Relaxed structures: Sr2AgBi

The crystal structure of Sr2AgBi was changed from P4/mmm (form 1) to P4/mmm (form 2) or Fm-3m. The composition was held, and the atoms and the lattice relaxed within each structure's symmetry.

Sr2AgBi (P4/mmm), started as P4/mmm (form 1), relaxed in PBEsol (GPAW):
{"group": "P4/mmm", "cell": {"a": 3.953, "c": 7.979}, "sites": [["Ag", "1a", 0, 0, 0], ["Bi", "1b", 0, 0, 0.5], ["Sr", "2h", 0.5, 0.5, 0.2414]]}

Sr2AgBi (P4/mmm), started as P4/mmm (form 1), relaxed in N12 (VASP):
{"group": "P4/mmm", "cell": {"a": 3.964, "c": 8.137}, "sites": [["Ag", "1a", 0, 0, 0], ["Bi", "1b", 0, 0, 0.5], ["Sr", "2h", 0.5, 0.5, 0.2396]]}

Sr2AgBi (P4/mmm), started as P4/mmm (form 2), relaxed in r2SCAN (VASP):
{"group": "P4/mmm", "cell": {"a": 5.561, "c": 4.196}, "sites": [["Ag", "1a", 0, 0, 0], ["Bi", "1c", 0.5, 0.5, 0], ["Sr", "2e", 0, 0.5, 0.5]]}

Sr2AgBi (P4/mmm), started as P4/mmm (form 2), relaxed in PBEsol (GPAW):
{"group": "P4/mmm", "cell": {"a": 5.487, "c": 4.132}, "sites": [["Ag", "1a", 0, 0, 0], ["Bi", "1c", 0.5, 0.5, 0], ["Sr", "2e", 0, 0.5, 0.5]]}

Sr2AgBi (P4/mmm), started as P4/mmm (form 2), relaxed in N12 (VASP):
{"group": "P4/mmm", "cell": {"a": 5.53, "c": 4.172}, "sites": [["Ag", "1a", 0, 0, 0], ["Bi", "1c", 0.5, 0.5, 0], ["Sr", "2e", 0, 0.5, 0.5]]}

Sr2AgBi (Fm-3m), relaxed in N12 (VASP):
{"group": "Fm-3m", "cell": {"a": 7.989}, "sites": [["Ag", "4a", 0, 0, 0], ["Bi", "4b", 0, 0, 0.5], ["Sr", "8c", 0.25, 0.25, 0.25]]}
